Relaxed structures: Co7Al

Biaxial strain was applied to Co7Al in the (001) plane. Positive strain is tensile. The atoms and the rest of the lattice relaxed, so that the only stress is the imposed one.

Co7Al (Fm-3m), -0.8% biaxial strain in the (001) plane, spin-polarized, relaxed in r2SCAN (VASP):
{"group": "I4/mmm", "cell": {"a": 4.968, "c": 7.175}, "sites": [["Al", "2b", 0, 0, 0.5], ["Co", "2a", 0, 0, 0], ["Co", "4c", 0, 0.5, 0], ["Co", "8f", 0.25, 0.25, 0.25]]}

Co7Al (Fm-3m), +0.8% biaxial strain in the (001) plane, spin-polarized, relaxed in r2SCAN (VASP):
{"group": "I4/mmm", "cell": {"a": 5.048, "c": 6.99}, "sites": [["Al", "2b", 0, 0, 0.5], ["Co", "2a", 0, 0, 0], ["Co", "4c", 0, 0.5, 0], ["Co", "8f", 0.25, 0.25, 0.25]]}

Co7Al (Fm-3m), +0.8% biaxial strain in the (001) plane, spin-polarized, relaxed in PBEsol (GPAW):
{"group": "I4/mmm", "cell": {"a": 4.99, "c": 6.927}, "sites": [["Al", "2b", 0, 0, 0.5], ["Co", "2a", 0, 0, 0], ["Co", "4c", 0, 0.5, 0], ["Co", "8f", 0.25, 0.25, 0.25]]}

Co7Al (Fm-3m), +1.6% biaxial strain in the (001) plane, spin-polarized, relaxed in r2SCAN (VASP):
{"group": "I4/mmm", "cell": {"a": 5.088, "c": 6.899}, "sites": [["Al", "2b", 0, 0, 0.5], ["Co", "2a", 0, 0, 0], ["Co", "4c", 0, 0.5, 0], ["Co", "8f", 0.25, 0.25, 0.25]]}

Co7Al (Fm-3m), +1.6% biaxial strain in the (001) plane, spin-polarized, relaxed in PBEsol (GPAW):
{"group": "I4/mmm", "cell": {"a": 5.029, "c": 6.85}, "sites": [["Al", "2b", 0, 0, 0.5], ["Co", "2a", 0, 0, 0], ["Co", "4c", 0, 0.5, 0], ["Co", "8f", 0.25, 0.25, 0.25]]}

Co7Al (Fm-3m), +1.6% biaxial strain in the (001) plane, other dimensions held, spin-polarized, relaxed in r2SCAN (VASP):
{"group": "I4/mmm", "cell": {"a": 5.088, "c": 7.083}, "sites": [["Al", "2b", 0, 0, 0.5], ["Co", "2a", 0, 0, 0], ["Co", "4c", 0, 0.5, 0], ["Co", "8f", 0.25, 0.25, 0.25]]}

Co7Al (Fm-3m), +1.6% biaxial strain in the (001) plane, other dimensions held, spin-polarized, relaxed in PBEsol (GPAW):
{"group": "I4/mmm", "cell": {"a": 5.029, "c": 7.001}, "sites": [["Al", "2b", 0, 0, 0.5], ["Co", "2a", 0, 0, 0], ["Co", "4c", 0, 0.5, 0], ["Co", "8f", 0.25, 0.25, 0.25]]}
